Computed properties of NiPt3Si4 (I4mm)

This crystal was modelled from NiSi (Pmmn) by replacing 75% of the Ni by Pt in an ordered pattern.

How was it computed?
We optimised the atoms and lattice with plane-wave PBE in VASP, keeping the symmetry. For comparison we relaxed it with the machine-learned potential MACE-MPA-0.

Computing times, on virtual CPUs of a shared server
Method | k-points | One run
PBE (VASP) | 10×10×10 | 3.3 min on 1 CPU
revTPSS (VASP) | 10×10×10 | 9.8 min on 2 CPUs
MACE-MPA-0 | n/a | under 1 s on 1 CPU
One run is the wall time to compute the 8-atom cell from scratch, at fixed geometry with those k-points, plus any analysis of its bands, orbitals and charges, which differs between methods.

The density of states is a broadened average over interpolated bands, and can be 20% or more from the value at the Fermi level itself. The properties listed below are for a state with no moment on Ni.

Where are the atoms?
The crystal is tetragonal (I4mm). Its primitive cell in JSON:
{"lattice_angstrom": [[0.0, 3.3879, -4.9216], [0.0, -3.3879, -4.9216], [-3.3879, 0.0, 4.9216]], "species": ["Si", "Si", "Si", "Si", "Pt", "Pt", "Pt", "Ni"], "fractional": [[0.9289, 0.9289, 0.0], [0.4117, 0.4117, 0.0], [0.5827, 0.0827, 0.5], [0.0827, 0.5827, 0.5], [0.6604, 0.6604, 0.0], [0.8351, 0.3351, 0.5], [0.3351, 0.8351, 0.5], [0.1636, 0.1636, 0.0]]}

What is known of its stability?
At 0 K, MACE-MPA-0 finds no imaginary vibration in a supercell of 64 atoms.

What does the calculation predict?
Property | Method and value
Formation energy (eV/atom) | PBE gives −0.543, MACE-MPA-0 gives −0.547
Volume per atom (Å³) | PBE gives 14.12, MACE-MPA-0 gives 13.82
Bulk modulus (GPa) | MACE-MPA-0 gives 195
Density of states at E_F (states/eV per atom) | PBE gives 0.18

It has no band gap in PBE.